Crystal record: Mg2Hg2ZnS5 (R3m)

Mg2Hg2ZnS5 was modelled from Mg2Hg2ZnTe5 (R3m; itself made from HgTe by substitution) by replacing Te by S.

Structure relaxed by r2SCAN in our DFT code. Also run on that structure: the hybrid HSE06 (our DFT code).

Computing times, on virtual CPUs of a shared AMD EPYC server
Method | k-points | One run
r2SCAN (our DFT code) | 8×8×8 | 3.2 min on 1 CPU
r2SCAN+D4 (our DFT code) | 8×8×8 | 77 s on 1 CPU
HLE17 (VASP) | 8×8×8 | not given
HSE06 (our DFT code) | 4×4×4 | 75 s on 2 CPUs
One run is the wall time to compute the 10-atom cell from scratch, at fixed geometry with those k-points, plus any analysis of its bands, orbitals and charges, which differs between methods.

In a related crystal, the mean lattice thermal conductivity at 300 K still moved with a new fit of force constants to other supercells, with denser k-meshes, and a denser mesh of phonons. Spin-orbit coupling is left out of the properties listed below, though the crystal holds Hg. The formation energy's elemental references include the S8 molecule. For the thermal conductivity, force constants were fitted to randomly displaced supercells, with k-meshes of their own, for the phonons' Boltzmann equation with three-phonon, four-phonon and isotope scattering. The crystal is perfect, ordered and at its 0 K volume, and conduction and scattering by electrons are left out. With r2SCAN or PBEsol, half of about 90 measured crystals came within a fifth and nine in ten within a factor of 2, not counting the softest and most anharmonic, for which no value is given. Heat that tunnels between modes is added, by Wigner's formula. A random alloy can conduct several times less than an ordered one, and tens of times less if its masses differ widely. A learned potential lacks long-range dipole forces, and is typically 10 to 25% from DFT.

data_Mg2Hg2ZnS5
_symmetry_space_group_name_H-M 'R3m'
_symmetry_Int_Tables_number 160
_cell_length_a 4.04
_cell_length_b 4.04
_cell_length_c 49.477
_cell_angle_alpha 90
_cell_angle_beta 90
_cell_angle_gamma 120
loop_
_atom_site_label
_atom_site_fract_x
_atom_site_fract_y
_atom_site_fract_z
Mg1 0 0 0.9989
Mg2 0 0 0.8021
Zn1 0 0 0.1986
S1 0 0 0.0484
S2 0 0 0.4535
S3 0 0 0.8517
S4 0 0 0.2456
S5 0 0 0.6504
Hg1 0 0 0.402
Hg2 0 0 0.5989

At 0 K, r2SCAN finds no imaginary vibration at the zone centre, though PBEsol in our DFT code finds a vibration that is very soft or unstable.

Property | Method and value
Band gap (eV) | r2SCAN gives 1.21, HSE06 gives 1.80
Formation energy (eV/atom) | r2SCAN gives −0.932
Volume per atom (Å³) | r2SCAN gives 23.31
Mean lattice thermal conductivity at 300 K (W/(m K)) | r2SCAN gives 2.38

In r2SCAN the gap is direct; the valence edge is mainly S p; the conduction edge is mainly Hg s and S s.